Relaxed structures: NaMgNdHg

A uniaxial stress strained NaMgNdHg along [001]. Positive strain is tensile. The atoms and the rest of the lattice relaxed, so that the only stress is the imposed one.

NaMgNdHg (F-43m), -2% uniaxial strain along [001], spin-polarized, not the ground state, relaxed in PBEsol (VASP):
{"group": "I-4m2", "cell": {"a": 5.329, "c": 7.325}, "sites": [["Hg", "2d", 0, 0.5, 0.75], ["Mg", "2c", 0, 0.5, 0.25], ["Na", "2a", 0, 0, 0], ["Nd", "2b", 0, 0, 0.5]]}

NaMgNdHg (F-43m), -1% uniaxial strain along [001], spin-polarized, not the ground state, relaxed in PBEsol (VASP):
{"group": "I-4m2", "cell": {"a": 5.305, "c": 7.4}, "sites": [["Hg", "2d", 0, 0.5, 0.75], ["Mg", "2c", 0, 0.5, 0.25], ["Na", "2a", 0, 0, 0], ["Nd", "2b", 0, 0, 0.5]]}

NaMgNdHg (F-43m), +1% uniaxial strain along [001], spin-polarized, not the ground state, relaxed in PBEsol (VASP):
{"group": "I-4m2", "cell": {"a": 5.263, "c": 7.549}, "sites": [["Hg", "2c", 0, 0.5, 0.25], ["Mg", "2d", 0, 0.5, 0.75], ["Na", "2a", 0, 0, 0], ["Nd", "2b", 0, 0, 0.5]]}

NaMgNdHg (F-43m), +2% uniaxial strain along [001], spin-polarized, not the ground state, relaxed in PBEsol (VASP):
{"group": "I-4m2", "cell": {"a": 5.241, "c": 7.624}, "sites": [["Hg", "2c", 0, 0.5, 0.25], ["Mg", "2d", 0, 0.5, 0.75], ["Na", "2a", 0, 0, 0], ["Nd", "2b", 0, 0, 0.5]]}

NaMgNdHg (F-43m), +2% uniaxial strain along [001], other dimensions held, spin-polarized, not the ground state, relaxed in PBEsol (VASP):
{"group": "I-4m2", "cell": {"a": 5.285, "c": 7.624}, "sites": [["Hg", "2c", 0, 0.5, 0.25], ["Mg", "2d", 0, 0.5, 0.75], ["Na", "2a", 0, 0, 0], ["Nd", "2b", 0, 0, 0.5]]}
